ScAuC (P63mc)

ScAuC was built from ScAuGe (P63mc) by replacing Ge by C.

Method
The geometry is from r2SCAN (our DFT code, 500 eV cutoff) under symmetry constraints. Values from PBEsol (our DFT code), the machine-learned potential PET-OMat-S and revPBE (GPAW) follow a separate relaxation.

Computing times, on virtual CPUs of a shared Intel Xeon (Granite Rapids) server
Method | k-points | One run
r2SCAN (our DFT code) | 9×9×5 | 55 s on 1 CPU
r2SCAN (GPAW) | 9×9×5 | not given
PBEsol (our DFT code) | 9×9×5 | 37 s on 1 CPU
revPBE (GPAW) | 9×9×5 | not given
LAK (VASP) | 9×9×5 | not given
HSE06 (our DFT code) | 5×5×3 | 1.9 min on 1 CPU
PET-OMat-S | n/a | 1.7 s on 1 CPU
One run is the wall time to compute the 6-atom cell from scratch, at fixed geometry with those k-points, plus any analysis of its bands, orbitals and charges, which differs between methods.

The formation energy's elemental references include diamond-cubic C. In r2SCAN, the conduction edge lies off the points of symmetry and was only roughly located, which at times puts the electron mass 10% or more off. In r2SCAN, the valence edge lies off the points of symmetry and was only roughly located, which at times puts the hole mass 10% or more off.

Structure
The crystal is hexagonal (P63mc). Its primitive cell in POSCAR format:
ScAuC
1.0
3.7794 0 0
-1.8897 3.2731 0
0 0 7.3317
Sc C Au
2 2 2
Direct
0 0 0.9444
0 0 0.4444
0.3333 0.6667 0.3623
0.6667 0.3333 0.8623
0.3333 0.6667 0.6925
0.6667 0.3333 0.1925

Stability
At 0 K, PBEsol finds no imaginary vibration at the zone centre, though PET-OMat-S finds almost no stiffness against one strain.

Properties
Property | Method and value
Band gap (eV) | r2SCAN gives 0.48, PBEsol gives 0.42, revPBE gives 0.41
Formation energy (eV/atom) | r2SCAN gives 0.017, PBEsol gives 0.077, PET-OMat-S gives 0.076, revPBE gives 0.077
Volume per atom (Å³) | r2SCAN gives 15.12, PBEsol gives 14.40, PET-OMat-S gives 15.32, revPBE gives 15.73
Bulk modulus (GPa) | PBEsol gives 133
Harmonic-mean electron mass (m_e) | r2SCAN gives 0.326, PBEsol gives 0.534, revPBE gives 0.398
Harmonic-mean hole mass (m_e) | r2SCAN gives 0.39, PBEsol gives 0.66, revPBE gives 1.45
Shear modulus (GPa) | PBEsol gives 53
Debye temperature from elasticity (K) | PBEsol gives 319

In r2SCAN the gap is nearly direct. In GPAW, r2SCAN gives a harmonic-mean electron mass of 0.361 m_e.